Relaxed structures from a DFT study of Cl on N's site in AlN (P63mc); neutral, Cl relaxed off the site

They can include metastable forms, forms that only their symmetry keeps from distorting, and reference structures, such as a clean host or a free molecule. Many lattices were held, and may come from another functional.

A supercell with the defect (36 Al, 1 Cl and 35 N atoms), relaxed in r2SCAN:
72
Lattice="9.3154 0 0 4.6577 8.0673 0 0 0 9.952" pbc="T T T"
Al 4.658 4.482 0.016
Al 9.316 7.172 0.012
Cl 9.312 1.791 1.202
N 3.069 1.775 1.913
N 6.242 1.774 1.913
N 4.656 4.48 1.907
N 7.792 4.459 1.913
N 10.835 4.459 1.913
N 6.206 7.207 1.913
N 9.313 7.169 1.903
N 12.421 7.206 1.913
Al 4.658 0.895 2.476
Al 3.095 3.58 2.483
Al 6.221 3.58 2.483
Al 4.658 6.286 2.483
Al 7.764 6.275 2.476
Al 10.867 6.275 2.476
Al 1.581 0.881 2.679
Al 7.735 0.879 2.677
Al 9.316 3.619 2.677
N 4.661 0.895 4.367
N 3.114 3.591 4.38
N 6.207 3.591 4.38
N 4.661 6.27 4.38
N 7.769 6.279 4.367
N 10.867 6.279 4.367
N 1.644 0.848 4.574
N 7.678 0.848 4.572
N 9.318 3.689 4.572
Al 9.317 1.793 4.719
Al 3.163 1.814 5.001
Al 6.154 1.814 5.001
Al 4.658 4.482 4.982
Al 7.717 4.521 5.001
Al 10.915 4.521 5.001
Al 6.222 7.112 5.001
Al 12.411 7.112 5.001
Al 9.316 7.172 4.975
N 3.16 1.824 6.866
N 6.152 1.824 6.866
N 4.656 4.48 6.885
N 7.704 4.513 6.866
N 10.923 4.512 6.866
N 6.208 7.103 6.866
N 12.419 7.104 6.866
N 9.313 7.169 6.888
N 9.313 1.791 6.995
Al 1.644 0.844 7.284
Al 7.671 0.844 7.284
Al 9.316 3.691 7.284
Al 4.658 0.899 7.5
Al 3.119 3.593 7.489
Al 6.198 3.593 7.489
Al 4.658 6.26 7.489
Al 7.761 6.273 7.5
Al 10.87 6.273 7.5
Al 9.316 1.793 9.017
N 1.635 0.853 9.172
N 7.686 0.852 9.171
N 9.318 3.68 9.172
N 4.661 0.901 9.394
N 3.103 3.585 9.386
N 6.218 3.585 9.386
N 4.66 6.283 9.386
N 7.763 6.276 9.394
N 10.873 6.276 9.393
Al 3.078 1.775 9.938
Al 6.238 1.775 9.938
Al 7.793 4.468 9.938
Al 10.839 4.468 9.938
Al 6.213 7.204 9.938
Al 12.419 7.204 9.938

A supercell with the defect (96 Al, 1 Cl and 95 N atoms), relaxed in r2SCAN:
192
Lattice="12.4205 0 0 6.2102 10.7565 0 0 0 14.928" pbc="T T T"
Al 6.211 1.794 0.011
Al 4.649 4.477 0.009
Al 7.772 4.477 0.009
Al 6.21 7.182 0.009
Al 9.314 7.17 0.012
Al 12.421 7.168 0.009
Al 15.527 7.171 0.011
Al 10.866 9.862 0.009
Al 13.976 9.862 0.009
Cl 12.421 1.794 1.196
N 3.067 1.777 1.914
N 6.21 1.792 1.908
N 9.353 1.777 1.914
N 4.644 4.474 1.91
N 7.776 4.474 1.91
N 10.9 4.457 1.913
N 13.94 4.457 1.914
N 6.21 7.186 1.91
N 9.315 7.171 1.908
N 12.42 7.168 1.908
N 15.525 7.171 1.908
N 7.758 9.9 1.913
N 10.865 9.861 1.908
N 13.976 9.861 1.908
N 17.083 9.901 1.914
Al 4.65 0.899 2.497
Al 7.771 0.9 2.497
Al 3.083 3.573 2.51
Al 6.21 3.585 2.493
Al 9.337 3.573 2.51
Al 4.658 6.275 2.492
Al 7.763 6.275 2.492
Al 10.869 6.266 2.497
Al 13.972 6.266 2.497
Al 6.211 8.989 2.51
Al 9.309 8.969 2.497
Al 12.421 8.964 2.495
Al 15.533 8.969 2.497
Al 1.569 0.887 2.691
Al 10.853 0.888 2.693
Al 12.42 3.605 2.691
N 4.669 0.9 4.396
N 7.752 0.9 4.396
N 3.103 3.584 4.417
N 6.211 3.588 4.39
N 9.319 3.584 4.417
N 4.66 6.274 4.39
N 7.762 6.274 4.39
N 10.86 6.283 4.396
N 13.982 6.283 4.396
N 6.211 8.967 4.417
N 9.319 8.952 4.396
N 12.421 8.964 4.391
N 15.524 8.952 4.396
N 1.651 0.84 4.557
N 10.77 0.84 4.558
N 12.421 3.699 4.557
Al 12.42 1.792 4.824
Al 3.147 1.798 5.047
Al 6.21 1.795 4.98
Al 9.273 1.797 5.047
Al 4.663 4.485 4.981
Al 7.758 4.485 4.981
Al 10.843 4.516 5.047
Al 13.998 4.515 5.047
Al 6.21 7.165 4.981
Al 9.313 7.17 4.98
Al 12.42 7.171 4.979
Al 15.528 7.17 4.98
Al 7.78 9.821 5.047
Al 17.061 9.821 5.047
Al 10.867 9.86 4.979
Al 13.974 9.861 4.979
N 3.126 1.803 6.933
N 6.21 1.796 6.879
N 9.293 1.803 6.933
N 12.42 1.792 6.852
N 4.667 4.487 6.878
N 7.753 4.487 6.878
N 10.848 4.495 6.932
N 13.992 4.495 6.932
N 6.21 7.16 6.878
N 9.312 7.169 6.879
N 12.42 7.173 6.878
N 15.528 7.169 6.879
N 7.765 9.836 6.932
N 17.076 9.836 6.933
N 10.87 9.858 6.878
N 13.97 9.858 6.878
Al 1.541 0.903 7.441
Al 10.879 0.903 7.441
Al 12.421 3.572 7.441
Al 4.672 0.889 7.476
Al 7.749 0.889 7.477
Al 3.125 3.597 7.481
Al 6.21 3.586 7.471
Al 9.296 3.597 7.481
Al 4.659 6.274 7.471
Al 7.762 6.274 7.471
Al 10.867 6.291 7.476
Al 13.974 6.291 7.476
Al 6.211 8.941 7.481
Al 9.329 8.955 7.476
Al 12.421 8.964 7.468
Al 15.512 8.955 7.477
N 1.551 0.898 9.382
N 4.674 0.886 9.365
N 7.747 0.886 9.365
N 10.871 0.898 9.382
N 3.125 3.597 9.362
N 6.211 3.585 9.371
N 9.297 3.597 9.362
N 12.421 3.584 9.382
N 4.658 6.276 9.371
N 7.764 6.276 9.371
N 10.87 6.294 9.365
N 13.972 6.294 9.365
N 6.211 8.942 9.363
N 9.334 8.956 9.365
N 12.421 8.964 9.37
N 15.509 8.956 9.365
Al 3.13 1.802 9.907
Al 9.291 1.802 9.907
Al 12.421 1.793 9.948
Al 10.848 4.499 9.908
Al 13.994 4.499 9.907
Al 7.767 9.834 9.908
Al 17.074 9.834 9.908
Al 6.21 1.793 9.962
Al 4.666 4.487 9.965
Al 7.755 4.487 9.965
Al 6.21 7.162 9.965
Al 9.315 7.171 9.962
Al 12.421 7.177 9.962
Al 15.526 7.171 9.962
Al 10.873 9.857 9.962
Al 13.968 9.857 9.962
N 3.152 1.811 11.793
N 9.268 1.811 11.793
N 10.827 4.513 11.793
N 14.013 4.513 11.793
N 7.77 9.809 11.793
N 17.071 9.809 11.793
N 6.21 1.797 11.86
N 12.42 1.792 11.942
N 4.665 4.486 11.862
N 7.755 4.486 11.862
N 6.21 7.162 11.862
N 9.311 7.168 11.86
N 12.42 7.17 11.862
N 15.53 7.168 11.86
N 10.867 9.86 11.862
N 13.973 9.86 11.862
Al 1.672 0.827 12.29
Al 10.749 0.828 12.29
Al 12.421 3.724 12.29
Al 4.67 0.9 12.447
Al 7.751 0.9 12.447
Al 3.111 3.589 12.427
Al 9.31 3.589 12.427
Al 10.859 6.284 12.447
Al 13.982 6.284 12.447
Al 6.21 8.957 12.427
Al 9.319 8.952 12.447
Al 15.523 8.952 12.447
Al 6.211 3.588 12.455
Al 4.66 6.273 12.455
Al 7.761 6.273 12.455
Al 12.421 8.964 12.455
Al 12.421 1.793 14.004
N 1.633 0.851 14.147
N 10.79 0.852 14.148
N 12.421 3.678 14.147
N 4.659 0.901 14.348
N 7.763 0.901 14.348
N 3.093 3.579 14.334
N 9.329 3.578 14.334
N 10.865 6.274 14.348
N 13.978 6.274 14.348
N 6.211 8.98 14.334
N 9.313 8.961 14.348
N 15.53 8.962 14.348
N 6.211 3.588 14.352
N 4.66 6.274 14.352
N 7.762 6.274 14.352
N 12.421 8.964 14.351
Al 3.083 1.779 14.919
Al 9.338 1.779 14.919
Al 10.892 4.47 14.919
Al 13.95 4.47 14.919
Al 7.764 9.887 14.918
Al 17.077 9.887 14.919

A supercell with the defect (36 Al, 1 Cl and 35 N atoms), relaxed in HSE06 with r2SCAN's correction to the forces for the k-mesh:
72
Lattice="9.3133 0 0 4.6567 8.0656 0 0 0 9.9491" pbc="T T T"
Al 4.657 4.481 0.016
Al 9.314 7.17 0.012
Cl 9.31 1.791 1.197
N 3.068 1.773 1.913
N 6.241 1.773 1.913
N 4.655 4.479 1.907
N 7.791 4.458 1.913
N 10.832 4.458 1.913
N 6.205 7.206 1.913
N 9.311 7.167 1.902
N 12.418 7.205 1.913
Al 4.657 0.895 2.474
Al 3.094 3.579 2.482
Al 6.22 3.579 2.482
Al 4.657 6.286 2.482
Al 7.762 6.274 2.474
Al 10.865 6.274 2.474
Al 1.583 0.879 2.68
Al 7.73 0.877 2.679
Al 9.314 3.621 2.679
N 4.66 0.895 4.365
N 3.113 3.591 4.378
N 6.206 3.591 4.378
N 4.66 6.269 4.378
N 7.768 6.278 4.365
N 10.865 6.278 4.365
N 1.643 0.848 4.575
N 7.678 0.849 4.573
N 9.316 3.687 4.573
Al 9.315 1.793 4.731
Al 3.163 1.814 5
Al 6.152 1.814 4.999
Al 4.657 4.481 4.98
Al 7.715 4.521 4.999
Al 10.913 4.521 4.999
Al 6.22 7.109 5
Al 12.408 7.11 4.999
Al 9.314 7.17 4.973
N 3.16 1.824 6.864
N 6.15 1.824 6.864
N 4.655 4.479 6.883
N 7.702 4.512 6.864
N 10.921 4.512 6.864
N 6.206 7.101 6.864
N 12.416 7.101 6.864
N 9.311 7.168 6.887
N 9.311 1.79 6.988
Al 1.645 0.843 7.28
Al 7.668 0.843 7.28
Al 9.314 3.692 7.28
Al 4.657 0.899 7.498
Al 3.118 3.592 7.487
Al 6.196 3.592 7.487
Al 4.657 6.258 7.487
Al 7.759 6.272 7.498
Al 10.868 6.272 7.498
Al 9.314 1.793 9.011
N 1.634 0.853 9.166
N 7.684 0.852 9.166
N 9.316 3.679 9.166
N 4.66 0.901 9.392
N 3.102 3.584 9.384
N 6.217 3.584 9.384
N 4.66 6.282 9.384
N 7.761 6.275 9.392
N 10.871 6.274 9.391
Al 3.077 1.775 9.935
Al 6.238 1.774 9.935
Al 7.792 4.466 9.935
Al 10.836 4.466 9.935
Al 6.211 7.204 9.935
Al 12.417 7.203 9.935

A supercell with the defect (36 Al, 1 Cl and 35 N atoms), relaxed in PBEsol with r2SCAN's correction to the forces for the k-mesh:
72
Lattice="9.3391 0 0 4.6695 8.0879 0 0 0 9.9644" pbc="T T T"
Al 4.67 4.494 0.017
Al 9.34 7.19 0.012
Cl 9.336 1.797 1.196
N 3.074 1.776 1.916
N 6.261 1.776 1.916
N 4.667 4.491 1.912
N 7.815 4.469 1.916
N 10.859 4.469 1.916
N 6.222 7.229 1.916
N 9.337 7.187 1.904
N 12.452 7.228 1.916
Al 4.67 0.897 2.473
Al 3.101 3.587 2.483
Al 6.238 3.588 2.482
Al 4.67 6.304 2.483
Al 7.784 6.291 2.473
Al 10.895 6.291 2.473
Al 1.582 0.885 2.691
Al 7.758 0.883 2.69
Al 9.34 3.624 2.69
N 4.673 0.896 4.369
N 3.123 3.601 4.383
N 6.223 3.601 4.383
N 4.673 6.286 4.383
N 7.791 6.296 4.369
N 10.894 6.296 4.369
N 1.645 0.852 4.594
N 7.701 0.852 4.592
N 9.342 3.695 4.592
Al 9.341 1.797 4.78
Al 3.175 1.821 5.005
Al 6.166 1.821 5.005
Al 4.67 4.494 4.987
Al 7.733 4.535 5.005
Al 10.947 4.535 5.005
Al 6.238 7.125 5.006
Al 12.443 7.125 5.005
Al 9.34 7.19 4.979
N 3.172 1.832 6.875
N 6.163 1.833 6.875
N 4.667 4.491 6.895
N 7.718 4.526 6.875
N 10.956 4.525 6.875
N 6.222 7.116 6.876
N 12.451 7.116 6.875
N 9.337 7.187 6.898
N 9.336 1.795 6.98
Al 1.654 0.842 7.279
Al 7.685 0.843 7.279
Al 9.339 3.707 7.278
Al 4.67 0.901 7.512
Al 3.127 3.603 7.501
Al 6.212 3.603 7.501
Al 4.669 6.274 7.501
Al 7.781 6.289 7.512
Al 10.898 6.289 7.512
Al 9.34 1.798 9.015
N 1.638 0.857 9.174
N 7.707 0.856 9.174
N 9.342 3.688 9.173
N 4.673 0.905 9.41
N 3.111 3.594 9.402
N 6.235 3.594 9.402
N 4.672 6.299 9.402
N 7.782 6.292 9.41
N 10.902 6.291 9.41
Al 3.083 1.779 9.951
Al 6.258 1.779 9.951
Al 7.815 4.477 9.951
Al 10.865 4.477 9.951
Al 6.227 7.226 9.951
Al 12.452 7.226 9.951
